Crystal record: Y4P3Sb (Cmmm)

This crystal was derived from Y4As3Sb (Cmmm) by replacing As by P.

Method
r2SCAN: meta-GGA DFT (VASP), gave the structure
PBEsol: plane-wave DFT (GPAW), relaxed for itself
PET-MAD-S 1.6: machine-learned potential, relaxed for itself

Computing times, on virtual CPUs of a shared Intel Xeon server
Method | k-points | One run
r2SCAN (VASP) | 5×5×8 | not given
r2SCAN (GPAW) | 5×5×8 | 5 min on 8 CPUs
PBEsol (GPAW) | 5×5×8 | 3.9 min on 4 CPUs
MS-B86bl (VASP) | 5×5×8 | not given
HSE06 (VASP) | 4×4×8 | not given
PET-MAD-S 1.6 | n/a | under 1 s on 1 CPU
One run is the wall time to compute the 8-atom cell from scratch, at fixed geometry with those k-points, plus any analysis of its bands, orbitals and charges, which differs between methods. HSE06 (VASP) takes its exact exchange from every second k-point along each axis.

The formation energy's elemental references include orthorhombic P. The density of states is a broadened average over interpolated bands, and can be 20% or more from the value at the Fermi level itself.

Properties
Property | r2SCAN | PBEsol | PET-MAD-S 1.6
Formation energy (eV/atom) | −1.715 | −1.531 | −1.728
Volume per atom (Å³) | 24.59 | 23.51 | 24.62
Bulk modulus (GPa) | n/a | n/a | 76
Density of states within 0.4 eV of E_F (states/eV per atom) | 0.11 | 0.15 | n/a

It has no band gap in r2SCAN, and the states at the Fermi level are mainly Y d and P p. It has none in HSE06 either.

Stability
At 0 K, PET-MAD-S 1.6 finds no imaginary vibration in a supercell of 16 atoms.

Structure
The crystal is orthorhombic (Cmmm). Its primitive cell in POSCAR format:
Y4P3Sb
1.0
4.1249 -5.8192 0
4.1249 5.8192 0
0 0 4.0972
P Y Sb
3 4 1
Direct
0 0 0.5
0 0.5 0
0.5 0 0
0.235 0.235 0
0.765 0.765 0
0.7571 0.2429 0.5
0.2429 0.7571 0.5
0.5 0.5 0.5